Relaxed structures: YB2

In YB2, a fraction x of the Y atoms was replaced by Lu. Every composition used one cell of 9 atoms with 3 of these sites, and the atoms and the lattice relaxed.

Y2LuB6 (R-3m), relaxed in PBE (GPAW):
{"group": "R-3m", "cell": {"a": 5.673, "c": 11.406}, "sites": [["B", "18g", 0, 0.3353, 0.5], ["Lu", "3a", 0, 0, 0], ["Y", "6c", 0, 0, 0.3342]]}

LuB2 (P6/mmm), relaxed in PBE (GPAW):
{"group": "P6/mmm", "cell": {"a": 3.236, "c": 3.697}, "sites": [["B", "2d", "1/3", "2/3", 0.5], ["Lu", "1a", 0, 0, 0]]}
